Crystal record: ZrTa2NbSi2 (Cm)

ZrTa2NbSi2 was modelled from ZrTa2MoSi2 (Cm; itself made from Ta2Si by substitution) by replacing Mo by Nb.

We optimised the atoms and lattice with plane-wave r2SCAN in our DFT code, keeping the symmetry. For comparison we relaxed it with PBEsol (our DFT code).

Computing times, on virtual CPUs of a shared AMD EPYC server
Method | k-points | One run
r2SCAN (our DFT code) | 9×9×8 | 2.5 min on 1 CPU
PBEsol (our DFT code) | 9×9×8 | 89 s on 1 CPU
mBEEF (VASP) | 9×9×8 | not given
r2SCAN+SOC (our DFT code) | 9×9×8 | 3.5 min on 2 CPUs
HSEsol (our DFT code) | 7×7×7 | 92 s on 4 CPUs
HSE06 (our DFT code) | 7×7×7 | 72 s on 4 CPUs
One run is the wall time to compute the 6-atom cell from scratch, at fixed geometry with those k-points, plus any analysis of its bands, orbitals and charges, which differs between methods.

The plasma energy is the unscreened one, from the bands' slopes on the Fermi surface, which was sampled on a fine grid of its own, and not on the k-mesh. It is not the plasmon's energy, which is shifted by transitions between bands. Among metals that have been measured, Drude fits to optical data mostly come within 10% of such values for simple and noble metals. They are up to about 40% lower for transition metals and their compounds, and lower still for strongly correlated ones. The mean over directions is a root mean square. Spin-orbit coupling can matter with Ta: in tests on metals with 5d elements, it lowered the plasma energy by 5% typically and 17% at most. The resistivity is only the part that phonons cause in a perfect, ordered crystal, by the Boltzmann equation with harmonic phonons and no thermal expansion. In tests, half of 74 compounds measured 1.1 to 2 times r2SCAN's value, or 1.2 to 2.1 times PBEsol's, in part from their defects. A quarter measured more, carbides often several times as much, and a few about a third less than was computed. Spin-orbit coupling is left out, and can matter with Ta: in tests with Ta, W, Re, Ir and Pt, leaving it out put the resistivity 4 to 36% low. The mean over directions is the inverse of the mean conductivity, and is near a polycrystal's value.

The crystal is monoclinic (Cm). Its primitive cell in JSON:
{"lattice_angstrom": [[4.4698, -2.5653, -0.003], [4.4698, 2.5653, -0.003], [-4.473, 0.0, 4.3988]], "species": ["Si", "Si", "Zr", "Nb", "Ta", "Ta"], "fractional": [[0.2473, 0.7473, 0.9951], [0.7473, 0.2473, 0.9951], [0.3406, 0.3406, 0.1818], [0.1605, 0.1605, 0.4971], [0.6658, 0.6658, 0.8329], [0.8385, 0.8385, 0.4979]]}

Property | r2SCAN | PBEsol
Formation energy (eV/atom) | −0.642 | −0.651
Volume per atom (Å³) | 16.80 | 16.51
Resistivity from phonons at 300 K (mean over directions), in μΩ cm | 34.5 | 32.3
Drude plasma energy (mean over directions), in eV | 3.96 | 3.93

It has no band gap in r2SCAN, and the states at the Fermi level are mainly Ta d and Nb d. It has none in HSEsol or HSE06 either. With a finer grid through the Fermi surface, r2SCAN gives a Drude plasma energy (mean over directions) of 3.88 eV.

At 0 K, r2SCAN finds no imaginary vibration in a supercell of 48 atoms.